Computed properties of Sc3YAl2N6 (P-3m1)

Sc3YAl2N6 was derived from Sc3InAl2N6 (P-3m1; itself made from ScN by substitution) by replacing In by Y.

Method
r2SCAN: meta-GGA DFT (VASP), gave the structure
HSE06: hybrid DFT (VASP), at the r2SCAN geometry

Computing times, on virtual CPUs of a shared Intel Xeon server
Method | k-points | One run
r2SCAN (VASP) | 10×10×2 | 4.2 min on 1 CPU
LAK (VASP) | 10×10×2 | 8.3 min on 1 CPU
SCAN0 (VASP) | 6×6×1 | 32 min on 2 CPUs
HSE06 (VASP) | 6×6×1 | 29 min on 2 CPUs
One run is the wall time to compute the 12-atom cell from scratch, at fixed geometry with those k-points, plus any analysis of its bands, orbitals and charges, which differs between methods.

The thermal expansion is from quasi-harmonic theory to first order, for the perfect crystal. Against 74 measured crystals, r2SCAN's mean coefficient was typically 10% off, and one time in ten 30% or more. PBEsol's was no worse, at 9% and 21%. The phonons were computed in supercells, with k-meshes of their own. The learned potential's expansion is only a rough guide: typically 10% off PBEsol's, and at times a third or more.

Structure
The crystal is trigonal (P-3m1). Its primitive cell in extended XYZ format, in Å:
12
Lattice="3.1403 0 0 -1.5702 2.7196 0 0 0 15.3142" pbc="T T T"
N 0 1.813 13.833
N 0 0 11.212
N 1.57 0.907 8.969
N 0 1.813 6.345
N 0 0 4.102
N 1.57 0.907 1.481
Al 0 1.813 10.093
Al 1.57 0.907 5.222
Sc 1.57 0.907 12.52
Sc 0 0 7.657
Sc 0 1.813 2.794
Y 0 0 0

Properties
Band gap (eV): r2SCAN gives 0.55, HSE06 gives 1.15
Formation energy (eV/atom): r2SCAN gives −1.802
Volume per atom (Å³): r2SCAN gives 10.90
Mean linear thermal expansion coefficient at 300 K (10⁻⁶/K): r2SCAN gives 8.58

In r2SCAN the gap is indirect; the valence edge is mainly N p; the conduction edge is mainly Sc d and Y d. SCAN0 typically makes a semiconductor's gap 0.7 eV too wide. The hybrid SCAN0 in the program VASP disagrees on the band gap, giving 2.09 eV. LDA in the program ABINIT disagrees on the band gap, giving 0.02 eV.

Stability
At 0 K, r2SCAN finds no imaginary vibration at the zone centre.